Relaxed structures: Sr2SnO4

Biaxial strain was applied to Sr2SnO4 in the (001) plane. Positive strain is tensile. The atoms and the rest of the lattice relaxed, so that the only stress is the imposed one.

Sr2SnO4 (I4/mmm), unstable to distortion according to a learned potential, relaxed in r2SCAN (VASP):
{"group": "I4/mmm", "cell": {"a": 4.063, "c": 12.656}, "sites": [["O", "4c", 0, 0.5, 0], ["O", "4e", 0, 0, 0.1633], ["Sn", "2a", 0, 0, 0], ["Sr", "4e", 0, 0, 0.3537]]}

Sr2SnO4 (I4/mmm), unstable to distortion according to a learned potential, relaxed in WC (SIESTA):
{"group": "I4/mmm", "cell": {"a": 4.089, "c": 12.595}, "sites": [["O", "4c", 0, 0.5, 0], ["O", "4e", 0, 0, 0.1651], ["Sn", "2a", 0, 0, 0], ["Sr", "4e", 0, 0, 0.3544]]}

Sr2SnO4 (I4/mmm), -2% biaxial strain in the (001) plane, relaxed in r2SCAN (VASP):
{"group": "I4/mmm", "cell": {"a": 3.982, "c": 12.825}, "sites": [["O", "4c", 0, 0.5, 0], ["O", "4e", 0, 0, 0.163], ["Sn", "2a", 0, 0, 0], ["Sr", "4e", 0, 0, 0.3523]]}

Sr2SnO4 (I4/mmm), -2% biaxial strain in the (001) plane, relaxed in PBEsol (VASP):
{"group": "I4/mmm", "cell": {"a": 3.982, "c": 12.724}, "sites": [["O", "4c", 0, 0.5, 0], ["O", "4e", 0, 0, 0.164], ["Sn", "2a", 0, 0, 0], ["Sr", "4e", 0, 0, 0.3525]]}

Sr2SnO4 (I4/mmm), -1% biaxial strain in the (001) plane, relaxed in r2SCAN (VASP):
{"group": "I4/mmm", "cell": {"a": 4.022, "c": 12.739}, "sites": [["O", "4c", 0, 0.5, 0], ["O", "4e", 0, 0, 0.1631], ["Sn", "2a", 0, 0, 0], ["Sr", "4e", 0, 0, 0.353]]}

Sr2SnO4 (I4/mmm), -1% biaxial strain in the (001) plane, relaxed in PBEsol (VASP):
{"group": "I4/mmm", "cell": {"a": 4.023, "c": 12.637}, "sites": [["O", "4c", 0, 0.5, 0], ["O", "4e", 0, 0, 0.1642], ["Sn", "2a", 0, 0, 0], ["Sr", "4e", 0, 0, 0.3533]]}

Sr2SnO4 (I4/mmm), +1% biaxial strain in the (001) plane, relaxed in r2SCAN (VASP):
{"group": "I4/mmm", "cell": {"a": 4.103, "c": 12.577}, "sites": [["O", "4c", 0, 0.5, 0], ["O", "4e", 0, 0, 0.1635], ["Sn", "2a", 0, 0, 0], ["Sr", "4e", 0, 0, 0.3544]]}

Sr2SnO4 (I4/mmm), +2% biaxial strain in the (001) plane, relaxed in r2SCAN (VASP):
{"group": "I4/mmm", "cell": {"a": 4.144, "c": 12.501}, "sites": [["O", "4c", 0, 0.5, 0], ["O", "4e", 0, 0, 0.1637], ["Sn", "2a", 0, 0, 0], ["Sr", "4e", 0, 0, 0.3551]]}

Sr2SnO4 (I4/mmm), +2% biaxial strain in the (001) plane, relaxed in PBEsol (VASP):
{"group": "I4/mmm", "cell": {"a": 4.145, "c": 12.401}, "sites": [["O", "4c", 0, 0.5, 0], ["O", "4e", 0, 0, 0.1648], ["Sn", "2a", 0, 0, 0], ["Sr", "4e", 0, 0, 0.3555]]}

Sr2SnO4 (I4/mmm), +2% biaxial strain in the (001) plane, relaxed in WC (SIESTA):
{"group": "I4/mmm", "cell": {"a": 4.171, "c": 12.447}, "sites": [["O", "4c", 0, 0.5, 0], ["O", "4e", 0, 0, 0.1656], ["Sn", "2a", 0, 0, 0], ["Sr", "4e", 0, 0, 0.356]]}

Sr2SnO4 (I4/mmm), +2% biaxial strain in the (001) plane, other dimensions held, relaxed in r2SCAN (VASP):
{"group": "I4/mmm", "cell": {"a": 4.144, "c": 12.657}, "sites": [["O", "4c", 0, 0.5, 0], ["O", "4e", 0, 0, 0.1628], ["Sn", "2a", 0, 0, 0], ["Sr", "4e", 0, 0, 0.3547]]}

Sr2SnO4 (I4/mmm), +2% biaxial strain in the (001) plane, other dimensions held, relaxed in PBEsol (VASP):
{"group": "I4/mmm", "cell": {"a": 4.145, "c": 12.555}, "sites": [["O", "4c", 0, 0.5, 0], ["O", "4e", 0, 0, 0.164], ["Sn", "2a", 0, 0, 0], ["Sr", "4e", 0, 0, 0.355]]}
